Crystal record: Sn6SSe3Te2 (P3m1)

This crystal was modelled from Ge6SSe3Te2 (Cm; itself made from GeTe by substitution) by replacing Ge by Sn.

We optimised the atoms and lattice with plane-wave PBEsol in our DFT code, keeping the symmetry. For comparison we relaxed it with the machine-learned potential MACE-MPA-0.

Computing times, on virtual CPUs of a shared Intel Xeon (Granite Rapids) server
Method | k-points | One run
PBEsol (our DFT code) | 8×8×2 | 4.7 min on 1 CPU
HSE03 (VASP) | 5×5×1 | not given
MACE-MPA-0 | n/a | under 1 s on 1 CPU
One run is the wall time to compute the 12-atom cell from scratch, at fixed geometry with those k-points, plus any analysis of its bands, orbitals and charges, which differs between methods.

The formation energy's elemental references include the S8 molecule. A review of the runs doubts the band gap from HSE03 (VASP), as the step to a band edge, which was taken from another method's bands, may not hold here.

The crystal is trigonal (P3m1). Its primitive cell in POSCAR format:
Sn6SSe3Te2
1.0
3.6939 -2.1332 0.0832
3.6939 2.1332 0.0832
-0.468 0 20.7846
S Sn Se Te
1 6 3 2
Direct
0.3473 0.3473 0.0713
0.014 0.014 0.9975
0.6807 0.6807 0.1445
0.3473 0.3473 0.3283
0.014 0.014 0.5119
0.6807 0.6807 0.6733
0.3473 0.3473 0.8354
0.3473 0.3473 0.5916
0.014 0.014 0.7536
0.6807 0.6807 0.9161
0.014 0.014 0.236
0.6807 0.6807 0.4197

Property | Method and value
Formation energy (eV/atom) | PBEsol gives −0.392, MACE-MPA-0 gives −0.381
Volume per atom (Å³) | PBEsol gives 27.31, MACE-MPA-0 gives 29.11
Bulk modulus (GPa) | PBEsol gives 53, MACE-MPA-0 gives 24
Shear modulus (GPa) | PBEsol gives 31, MACE-MPA-0 gives 12
Debye temperature from elasticity (K) | PBEsol gives 245, MACE-MPA-0 gives 152
Highest TO phonon at Γ (cm⁻¹) | PBEsol gives 195, MACE-MPA-0 gives 196

It has no band gap in PBEsol.

The polar vibrations of monochalcogenides of Ge, Sn or Pb are sensitive to the pseudopotential, the basis and, with a narrow gap or none, the k-mesh. Under one functional, two programs can differ on them by tens of cm⁻¹, and even on whether the cell is stable, so a difference between methods needn't come from the functional. At 0 K, PBEsol finds no imaginary vibration at the zone centre.